Relaxed structures: MgZnGeO4

A uniaxial stress strained MgZnGeO4 along [100]. Positive strain is tensile. Indices refer to the conventional cell of the ordered crystal (Imma). The atoms and the rest of the lattice relaxed, so that the only stress is the imposed one.

MgZnGeO4 (Imma), -2% uniaxial strain along [100], relaxed in PBEsol (GPAW):
{"group": "Imma", "cell": {"a": 5.756, "b": 5.889, "c": 8.664}, "sites": [["Ge", "4d", 0.25, 0.25, 0.75], ["Mg", "4e", 0, 0.25, 0.1109], ["O", "8h", 0, 0.0258, 0.75], ["O", "8i", 0.2408, 0.25, 0.5334], ["Zn", "4b", 0, 0, 0.5]]}

MgZnGeO4 (Imma), -1% uniaxial strain along [100], relaxed in PBEsol (GPAW):
{"group": "Imma", "cell": {"a": 5.815, "b": 5.891, "c": 8.615}, "sites": [["Ge", "4d", 0.25, 0.25, 0.75], ["Mg", "4e", 0, 0.25, 0.1105], ["O", "8h", 0, 0.0267, 0.7504], ["O", "8i", 0.2399, 0.25, 0.5325], ["Zn", "4b", 0, 0, 0.5]]}

MgZnGeO4 (Imma), +1% uniaxial strain along [100], relaxed in PBEsol (GPAW):
{"group": "Imma", "cell": {"a": 5.897, "b": 5.933, "c": 8.51}, "sites": [["Ge", "4a", 0, 0, 0], ["Mg", "4e", 0, 0.25, 0.6401], ["O", "8h", 0, 0.0117, 0.2193], ["O", "8i", 0.2217, 0.25, 0.9986], ["Zn", "4c", 0.25, 0.25, 0.25]]}

MgZnGeO4 (Imma), +2% uniaxial strain along [100], relaxed in PBEsol (GPAW):
{"group": "Imma", "cell": {"a": 5.901, "b": 5.991, "c": 8.456}, "sites": [["Ge", "4a", 0, 0, 0], ["Mg", "4e", 0, 0.25, 0.6405], ["O", "8h", 0, 0.0125, 0.2203], ["O", "8i", 0.2209, 0.25, 0.998], ["Zn", "4c", 0.25, 0.25, 0.25]]}

MgZnGeO4 (Imma), +2% uniaxial strain along [100], other dimensions held, relaxed in PBEsol (GPAW):
{"group": "Imma", "cell": {"a": 5.896, "b": 5.991, "c": 8.565}, "sites": [["Ge", "4a", 0, 0, 0], ["Mg", "4e", 0, 0.25, 0.6415], ["O", "8h", 0, 0.0118, 0.2184], ["O", "8i", 0.2216, 0.25, 0.9987], ["Zn", "4c", 0.25, 0.25, 0.25]]}
